Relaxed structures: Cd4Mg2S3Se3

One point defect at a time was put into Cd4Mg2S3Se3: Mg vacancy; Cd-on-Mg antisite; Se vacancy (site 2 of 2). The perfect cell has 36 atoms. Its lattice was held, and the atoms relaxed.

A neutral Mg vacancy in Cd4Mg2S3Se3 (P-3m1), 36-atom cell, relaxed in PBE (VASP):
{"group": "P31m", "cell": {"a": 6.763, "c": 19.302}, "sites": [["Cd", "1a", 0, 0, 0.0905], ["Cd", "2b", "1/3", "2/3", 0.0907], ["Cd", "3c", 0, 0.322, 0.7221], ["Cd", "3c", 0, 0.3355, 0.273], ["Cd", "3c", 0, 0.6662, 0.9089], ["Mg", "2b", "1/3", "2/3", 0.572], ["Mg", "3c", 0, 0.6807, 0.4341], ["S", "1a", 0, 0, 0.351], ["S", "2b", "1/3", "2/3", 0.3454], ["S", "3c", 0, 0.355, 0.4966], ["S", "3c", 0, 0.644, 0.6532], ["Se", "1a", 0, 0, 0.817], ["Se", "2b", "1/3", "2/3", 0.8269], ["Se", "3c", 0, 0.3304, 0.0004], ["Se", "3c", 0, 0.6683, 0.1768]]}

A neutral Cd-on-Mg antisite in Cd4Mg2S3Se3 (P-3m1), 36-atom cell, relaxed in PBE (VASP):
{"group": "P31m", "cell": {"a": 6.763, "c": 19.302}, "sites": [["Cd", "1a", 0, 0, 0.0891], ["Cd", "1a", 0, 0, 0.576], ["Cd", "2b", "1/3", "2/3", 0.089], ["Cd", "3c", 0, 0.3332, 0.7348], ["Cd", "3c", 0, 0.3342, 0.2659], ["Cd", "3c", 0, 0.6667, 0.9118], ["Mg", "2b", "1/3", "2/3", 0.5755], ["Mg", "3c", 0, 0.6685, 0.4229], ["S", "1a", 0, 0, 0.3497], ["S", "2b", "1/3", "2/3", 0.3483], ["S", "3c", 0, 0.3412, 0.4979], ["S", "3c", 0, 0.6566, 0.652], ["Se", "1a", 0, 0, 0.8202], ["Se", "2b", "1/3", "2/3", 0.8247], ["Se", "3c", 0, 0.3322, 0.0004], ["Se", "3c", 0, 0.6669, 0.1776]]}

A neutral Se vacancy (site 2 of 2) in Cd4Mg2S3Se3 (P-3m1), 36-atom cell, relaxed in PBE (VASP):
{"group": "P-31m", "cell": {"a": 6.763, "c": 19.302}, "sites": [["Cd", "2e", 0, 0, 0.2663], ["Cd", "4h", "1/3", "2/3", 0.2668], ["Cd", "6k", 0, 0.3355, 0.9096], ["Mg", "6k", 0, 0.3336, 0.4242], ["S", "1b", 0, 0, 0.5], ["S", "2d", "1/3", "2/3", 0.5], ["S", "6k", 0, 0.3339, 0.6505], ["Se", "2c", "1/3", "2/3", 0], ["Se", "6k", 0, 0.3306, 0.1764]]}
